Relaxed structures: LuTlPI

Biaxial strain was applied to LuTlPI in the (0001) plane. Positive strain is tensile. Indices refer to the conventional cell of the ordered crystal (R3m). The atoms and the rest of the lattice relaxed, so that the only stress is the imposed one.

LuTlPI (R3m), -1.2% biaxial strain in the (0001) plane, relaxed in PBE+D3(BJ) (VASP):
{"group": "R3m", "cell": {"a": 3.994, "c": 25.645}, "sites": [["I", "3a", 0, 0, 0.2705], ["Lu", "3a", 0, 0, 0.0179], ["P", "3a", 0, 0, 0.7359], ["Tl", "3a", 0, 0, 0.4757]]}

LuTlPI (R3m), -2.4% biaxial strain in the (0001) plane, relaxed in PBE+D3(BJ) (VASP):
{"group": "R3m", "cell": {"a": 3.945, "c": 25.859}, "sites": [["I", "3a", 0, 0, 0.2704], ["Lu", "3a", 0, 0, 0.0177], ["P", "3a", 0, 0, 0.7363], ["Tl", "3a", 0, 0, 0.4756]]}

LuTlPI (R3m), -3.6% biaxial strain in the (0001) plane, relaxed in PBE+D3(BJ) (VASP):
{"group": "R3m", "cell": {"a": 3.897, "c": 26.064}, "sites": [["I", "3a", 0, 0, 0.7297], ["Lu", "3a", 0, 0, 0.9825], ["P", "3a", 0, 0, 0.2633], ["Tl", "3a", 0, 0, 0.5244]]}

LuTlPI (R3m), -3.6% biaxial strain in the (0001) plane, other dimensions held, relaxed in PBE+D3(BJ) (VASP):
{"group": "R3m", "cell": {"a": 3.897, "c": 25.418}, "sites": [["I", "3a", 0, 0, 0.7317], ["Lu", "3a", 0, 0, 0.983], ["P", "3a", 0, 0, 0.2628], ["Tl", "3a", 0, 0, 0.5226]]}
